Relaxed structures: SnSi4C2Ge3

Films of SnSi4C2Ge3 with (010) faces were cut to different thicknesses. Each has the bulk's composition, and bare surfaces. Indices refer to the conventional cell of the ordered crystal (Cm). The in-plane lattice was held at the bulk's, and all atoms relaxed.

SnSi4C2Ge3 (Cm), relaxed in PBEsol:
{"group": "Cm", "cell": {"a": 12.201, "b": 3.643, "c": 8.987, "beta": 119.48}, "sites": [["C", "2a", 0.0092, 0, 0.7558], ["C", "2a", 0.4028, 0, 0.3488], ["Ge", "2a", 0.1061, 0.5, 0.144], ["Ge", "2a", 0.1836, 0, 0.5472], ["Ge", "2a", 0.3061, 0.5, 0.9613], ["Si", "2a", 0.003, 0, 0.9618], ["Si", "2a", 0.0681, 0.5, 0.3801], ["Si", "2a", 0.1788, 0, 0.8064], ["Si", "2a", 0.3279, 0.5, 0.2406], ["Sn", "2a", 0.4144, 0, 0.604]]}

The (010) surface of SnSi4C2Ge3 (Cm), 3.6 Å film, relaxed in PBEsol:
20
Lattice="11.0321 0 0 -2.4305 8.6526 0 0 0 14.8217" pbc="T T F"
Ge 7.388 0.982 5.85
Ge 2.733 3.22 5.971
Ge -0.965 8 6.026
Si 2.934 1.026 6.997
C 8.746 4.816 7.057
C 4.08 6.397 7.113
Sn 8.889 2.71 7.196
Si 4.216 4.607 7.32
Si 5.307 7.714 7.28
Si -0.927 5.955 7.351
Si 10.947 0.281 7.502
Si 5.804 1.629 7.471
Si 1.006 3.388 7.542
Sn 2.158 7.036 7.626
C -0.22 2.07 7.708
C 4.446 0.49 7.764
Si 7.234 5.352 7.825
Ge 5.766 3.674 8.795
Ge 7.034 7.546 8.85
Ge 0.657 5.309 8.972

The (010) surface of SnSi4C2Ge3 (Cm), 5.5 Å film, relaxed in PBEsol:
30
Lattice="11.0321 0 0 -2.4305 8.6526 0 0 0 16.6434" pbc="T T F"
Ge 6.966 1.315 5.972
Ge 2.389 3.144 6.036
Ge -1.29 8.339 6.042
C 3.984 6.439 6.648
Sn 9.235 2.585 6.733
Si 5.163 7.76 6.735
C 8.915 4.704 6.765
Si -0.981 6.089 6.876
Si 3.01 0.991 7.002
Si 4.003 4.678 7.005
Si 0.242 0.178 8.322
C 4.336 0.558 8.322
Si 6.073 1.427 8.322
C -0.297 2 8.322
Si 1.347 2.93 8.322
Ge 5.846 3.81 8.322
Si 7.93 5.001 8.322
Ge 0.74 5.291 8.322
Sn 2.641 7.058 8.322
Ge 6.956 7.284 8.322
Si 3.01 0.991 9.641
Si 4.003 4.678 9.638
Si -0.981 6.089 9.767
Sn 9.235 2.585 9.91
C 8.915 4.704 9.879
Si 5.163 7.76 9.908
C 3.984 6.439 9.995
Ge 2.389 3.144 10.607
Ge -1.29 8.339 10.601
Ge 6.966 1.315 10.671

The (010) surface of SnSi4C2Ge3 (Cm), 7.3 Å film, relaxed in PBEsol:
40
Lattice="11.0321 0 0 -2.4305 8.6526 0 0 0 18.4651" pbc="T T F"
Ge 6.935 1.253 5.922
Ge 2.475 3.04 6.055
Ge -1.296 8.394 6.273
C 3.899 6.467 6.7
Sn 9.094 2.619 6.844
Si 5.153 7.738 6.773
Si 4.053 4.683 6.871
C 8.879 4.728 6.863
Si -0.995 6.082 6.945
Si 3.069 0.974 7.12
Si 5.975 1.522 8.227
Si 1.205 3.046 8.176
Ge 5.763 3.899 8.236
C -0.422 2.117 8.331
Si 7.825 5.105 8.3
Ge 0.693 5.354 8.35
Sn 2.624 7.052 8.322
Ge 6.897 7.306 8.299
Si 0.009 0.293 8.394
C 4.364 0.528 8.414
Ge 7.424 1.027 10.115
Sn 9.356 2.726 10.143
Si 4.31 4.619 10.071
C 8.665 4.854 10.051
C 3.879 6.443 10.135
Si 3.524 0.779 10.165
Ge 2.597 2.98 10.166
Si -0.756 5.848 10.238
Ge -0.969 8.225 10.23
Si 5.506 7.373 10.289
Si 7.37 5.3 11.346
Si 5.737 1.755 11.52
C 4.578 0.402 11.602
Si 10.784 0.357 11.595
Sn 2.362 6.945 11.621
Si 0.852 3.411 11.692
C -0.401 2.14 11.765
Ge 5.435 4.068 12.192
Ge 6.776 7.366 12.41
Ge 0.204 5.579 12.543
